Relaxed structures: ZrGe2O6

In ZrGe2O6, one Zr atom in 4 was replaced by Sc, Sn or La. All runs used one cell of 36 atoms, in which the atoms and the lattice relaxed.

ZrGe2O6 (C2/c), relaxed in r2SCAN:
{"group": "C2/c", "cell": {"a": 10.239, "b": 9.357, "c": 5.659, "beta": 109.39}, "sites": [["Ge", "8f", 0.2014, 0.4183, 0.7508], ["O", "8f", 0.116, 0.0618, 0.1302], ["O", "8f", 0.1339, 0.492, 0.4539], ["O", "8f", 0.1455, 0.2427, 0.7302], ["Zr", "4e", 0, 0.1094, 0.75]]}

ZrGe2O6 (C2/c), relaxed in PBEsol:
{"group": "C2/c", "cell": {"a": 10.282, "b": 9.34, "c": 5.663, "beta": 109.29}, "sites": [["Ge", "8f", 0.203, 0.4186, 0.7548], ["O", "8f", 0.1144, 0.0606, 0.1286], ["O", "8f", 0.1338, 0.4851, 0.4506], ["O", "8f", 0.146, 0.2423, 0.7391], ["Zr", "4e", 0, 0.109, 0.75]]}

ZrGe2O6 (C2/c), relaxed in r2SCAN+D3(BJ):
{"group": "C2/c", "cell": {"a": 10.202, "b": 9.329, "c": 5.639, "beta": 109.42}, "sites": [["Ge", "8f", 0.2011, 0.4179, 0.7482], ["O", "8f", 0.1158, 0.0628, 0.1319], ["O", "8f", 0.1328, 0.4926, 0.4513], ["O", "8f", 0.1462, 0.2415, 0.7276], ["Zr", "4e", 0, 0.1092, 0.75]]}

Sc substituting for Zr in ZrGe2O6 (C2/c), 1 in 4, spin-polarized, relaxed in PBEsol:
{"group": "C2", "cell": {"a": 12.552, "b": 9.292, "c": 10.317, "beta": 121.73}, "sites": [["Ge", "4c", 0.0014, 0.5447, 0.7977], ["Ge", "4c", 0.0054, 0.041, 0.2996], ["Ge", "4c", 0.2454, 0.7098, 0.4532], ["Ge", "4c", 0.247, 0.2046, 0.949], ["O", "4c", 0.0025, 0.8635, 0.3493], ["O", "4c", 0.0075, 0.3679, 0.1526], ["O", "4c", 0.0595, 0.5643, 0.6749], ["O", "4c", 0.062, 0.0648, 0.1749], ["O", "4c", 0.1005, 0.6387, 0.9674], ["O", "4c", 0.1014, 0.1414, 0.4661], ["O", "4c", 0.1486, 0.1045, 0.7833], ["O", "4c", 0.1504, 0.6135, 0.2841], ["O", "4c", 0.1891, 0.1851, 0.073], ["O", "4c", 0.1905, 0.6885, 0.5784], ["O", "4c", 0.2424, 0.3862, 0.5948], ["O", "4c", 0.2471, 0.8808, 0.1029], ["Sc", "2b", 0, 0.7287, 0.5], ["Zr", "2a", 0, 0.2342, 0], ["Zr", "4c", 0.2469, 0.5194, 0.7476]]}

Sc substituting for Zr in ZrGe2O6 (C2/c), 1 in 4, spin-polarized, relaxed in r2SCAN+D3(BJ):
{"group": "C2", "cell": {"a": 12.405, "b": 9.376, "c": 10.154, "beta": 120.69}, "sites": [["Ge", "4c", 0.0001, 0.0497, 0.305], ["Ge", "4c", 0.0018, 0.5415, 0.1997], ["Ge", "4c", 0.2484, 0.7088, 0.4519], ["Ge", "4c", 0.2486, 0.7052, 0.0502], ["O", "4c", 0.0077, 0.8763, 0.6351], ["O", "4c", 0.0139, 0.3659, 0.157], ["O", "4c", 0.0577, 0.0605, 0.1777], ["O", "4c", 0.06, 0.5604, 0.6787], ["O", "4c", 0.0997, 0.1436, 0.4702], ["O", "4c", 0.1006, 0.6301, 0.9699], ["O", "4c", 0.1476, 0.6221, 0.2799], ["O", "4c", 0.1509, 0.1156, 0.7804], ["O", "4c", 0.1896, 0.1843, 0.0724], ["O", "4c", 0.1917, 0.6825, 0.5767], ["O", "4c", 0.2387, 0.8808, 0.0939], ["O", "4c", 0.2432, 0.3847, 0.5932], ["Sc", "2b", 0, 0.7128, 0.5], ["Zr", "2a", 0, 0.2312, 0], ["Zr", "4c", 0.25, 0.5162, 0.7489]]}

Sn substituting for Zr in ZrGe2O6 (C2/c), 1 in 4, relaxed in r2SCAN:
{"group": "C2", "cell": {"a": 12.447, "b": 9.286, "c": 10.182, "beta": 121.09}, "sites": [["Ge", "4c", 0.0003, 0.0374, 0.6992], ["Ge", "4c", 0.0011, 0.5462, 0.2032], ["Ge", "4c", 0.2487, 0.2062, 0.9494], ["Ge", "4c", 0.25, 0.709, 0.4527], ["O", "4c", 0.0121, 0.369, 0.1582], ["O", "4c", 0.0142, 0.8581, 0.6652], ["O", "4c", 0.0562, 0.5643, 0.6692], ["O", "4c", 0.0594, 0.0612, 0.1766], ["O", "4c", 0.1026, 0.6323, 0.9682], ["O", "4c", 0.1042, 0.1272, 0.4698], ["O", "4c", 0.1474, 0.1165, 0.7797], ["O", "4c", 0.1482, 0.623, 0.2804], ["O", "4c", 0.189, 0.6922, 0.5761], ["O", "4c", 0.1896, 0.1877, 0.0739], ["O", "4c", 0.2356, 0.3859, 0.5888], ["O", "4c", 0.2425, 0.8837, 0.0963], ["Sn", "2b", 0, 0.7304, 0.5], ["Zr", "2a", 0, 0.2358, 0], ["Zr", "4c", 0.2493, 0.0171, 0.2504]]}

Sn substituting for Zr in ZrGe2O6 (C2/c), 1 in 4, relaxed in PBEsol:
{"group": "C2", "cell": {"a": 12.501, "b": 9.271, "c": 10.231, "beta": 121.3}, "sites": [["Ge", "4c", 0.0013, 0.5468, 0.7975], ["Ge", "4c", 0.0018, 0.0379, 0.301], ["Ge", "4c", 0.2465, 0.2059, 0.9488], ["Ge", "4c", 0.2479, 0.7086, 0.4522], ["O", "4c", 0.0075, 0.3689, 0.1541], ["O", "4c", 0.0095, 0.8565, 0.6646], ["O", "4c", 0.0575, 0.5644, 0.6689], ["O", "4c", 0.0603, 0.0628, 0.1759], ["O", "4c", 0.1015, 0.639, 0.9675], ["O", "4c", 0.103, 0.1327, 0.4691], ["O", "4c", 0.1487, 0.1104, 0.7806], ["O", "4c", 0.1494, 0.6161, 0.2819], ["O", "4c", 0.1886, 0.1866, 0.0743], ["O", "4c", 0.1892, 0.692, 0.578], ["O", "4c", 0.2397, 0.3862, 0.5927], ["O", "4c", 0.2468, 0.8842, 0.0998], ["Sn", "2b", 0, 0.7315, 0.5], ["Zr", "2a", 0, 0.2356, 0], ["Zr", "4c", 0.2492, 0.0174, 0.2501]]}

Sn substituting for Zr in ZrGe2O6 (C2/c), 1 in 4, relaxed in r2SCAN+D3(BJ):
{"group": "C2", "cell": {"a": 12.398, "b": 9.257, "c": 10.142, "beta": 121.06}, "sites": [["Ge", "4c", 0.0016, 0.0369, 0.7], ["Ge", "4c", 0.0024, 0.5459, 0.2041], ["Ge", "4c", 0.2487, 0.2095, 0.5463], ["Ge", "4c", 0.2499, 0.2065, 0.9502], ["O", "4c", 0.0138, 0.3679, 0.1606], ["O", "4c", 0.0158, 0.857, 0.6671], ["O", "4c", 0.0555, 0.5633, 0.6684], ["O", "4c", 0.0587, 0.06, 0.1757], ["O", "4c", 0.1017, 0.6309, 0.9686], ["O", "4c", 0.1034, 0.1258, 0.4701], ["O", "4c", 0.1483, 0.1176, 0.7795], ["O", "4c", 0.149, 0.6248, 0.2801], ["O", "4c", 0.1898, 0.6933, 0.577], ["O", "4c", 0.1903, 0.1887, 0.0748], ["O", "4c", 0.2337, 0.3871, 0.5862], ["O", "4c", 0.2411, 0.8847, 0.0942], ["Sn", "2b", 0, 0.7302, 0.5], ["Zr", "2a", 0, 0.2356, 0], ["Zr", "4c", 0.2493, 0.0172, 0.2504]]}

La substituting for Zr in ZrGe2O6 (C2/c), 1 in 4, spin-polarized, relaxed in r2SCAN:
{"group": "C2", "cell": {"a": 12.571, "b": 9.396, "c": 10.395, "beta": 122.35}, "sites": [["Ge", "4c", 0.005, 0.5419, 0.8005], ["Ge", "4c", 0.0096, 0.0491, 0.7236], ["Ge", "4c", 0.2417, 0.1891, 0.5505], ["Ge", "4c", 0.2447, 0.7228, 0.0353], ["La", "2b", 0, 0.7699, 0.5], ["O", "4c", 0.0028, 0.3674, 0.1518], ["O", "4c", 0.0491, 0.8719, 0.7261], ["O", "4c", 0.0611, 0.07, 0.1707], ["O", "4c", 0.0639, 0.5606, 0.681], ["O", "4c", 0.1017, 0.0882, 0.4697], ["O", "4c", 0.1044, 0.6326, 0.97], ["O", "4c", 0.1432, 0.1514, 0.7836], ["O", "4c", 0.1479, 0.6048, 0.2811], ["O", "4c", 0.1936, 0.1938, 0.0807], ["O", "4c", 0.2048, 0.6799, 0.5752], ["O", "4c", 0.2284, 0.8958, 0.0793], ["O", "4c", 0.229, 0.3619, 0.601], ["Zr", "2a", 0, 0.2395, 0], ["Zr", "4c", 0.2472, 0.514, 0.7456]]}

La substituting for Zr in ZrGe2O6 (C2/c), 1 in 4, spin-polarized, relaxed in PBEsol:
{"group": "C2", "cell": {"a": 12.609, "b": 9.393, "c": 10.404, "beta": 122.44}, "sites": [["Ge", "4c", 0.0077, 0.5424, 0.8015], ["Ge", "4c", 0.0087, 0.0481, 0.7222], ["Ge", "4c", 0.244, 0.1879, 0.5522], ["Ge", "4c", 0.2467, 0.7244, 0.035], ["La", "2b", 0, 0.7679, 0.5], ["O", "4c", 0.0027, 0.3673, 0.8531], ["O", "4c", 0.0467, 0.8706, 0.7225], ["O", "4c", 0.0617, 0.0711, 0.1709], ["O", "4c", 0.065, 0.5608, 0.6801], ["O", "4c", 0.1018, 0.0906, 0.4718], ["O", "4c", 0.1041, 0.6375, 0.9704], ["O", "4c", 0.1429, 0.1517, 0.7828], ["O", "4c", 0.1478, 0.5985, 0.2802], ["O", "4c", 0.1929, 0.193, 0.0825], ["O", "4c", 0.2032, 0.6786, 0.5747], ["O", "4c", 0.2307, 0.8982, 0.0801], ["O", "4c", 0.2333, 0.3615, 0.6055], ["Zr", "2a", 0, 0.2386, 0], ["Zr", "4c", 0.2482, 0.5146, 0.7458]]}

La substituting for Zr in ZrGe2O6 (C2/c), 1 in 4, spin-polarized, relaxed in r2SCAN+D3(BJ):
{"group": "C2", "cell": {"a": 12.506, "b": 9.311, "c": 10.336, "beta": 122.55}, "sites": [["Ge", "4c", 0.0025, 0.5434, 0.7981], ["Ge", "4c", 0.013, 0.0454, 0.7284], ["Ge", "4c", 0.2375, 0.1882, 0.5481], ["Ge", "4c", 0.2436, 0.7245, 0.0342], ["La", "2b", 0, 0.7771, 0.5], ["O", "4c", 0.0052, 0.3666, 0.156], ["O", "4c", 0.0519, 0.8652, 0.7333], ["O", "4c", 0.0603, 0.067, 0.1686], ["O", "4c", 0.0607, 0.563, 0.6772], ["O", "4c", 0.1007, 0.0783, 0.4681], ["O", "4c", 0.1036, 0.632, 0.9704], ["O", "4c", 0.1433, 0.1532, 0.7835], ["O", "4c", 0.1505, 0.6072, 0.2801], ["O", "4c", 0.1948, 0.1965, 0.0826], ["O", "4c", 0.2063, 0.6832, 0.5757], ["O", "4c", 0.2205, 0.362, 0.5955], ["O", "4c", 0.2268, 0.8998, 0.0762], ["Zr", "2a", 0, 0.2407, 0], ["Zr", "4c", 0.2453, 0.5155, 0.7433]]}
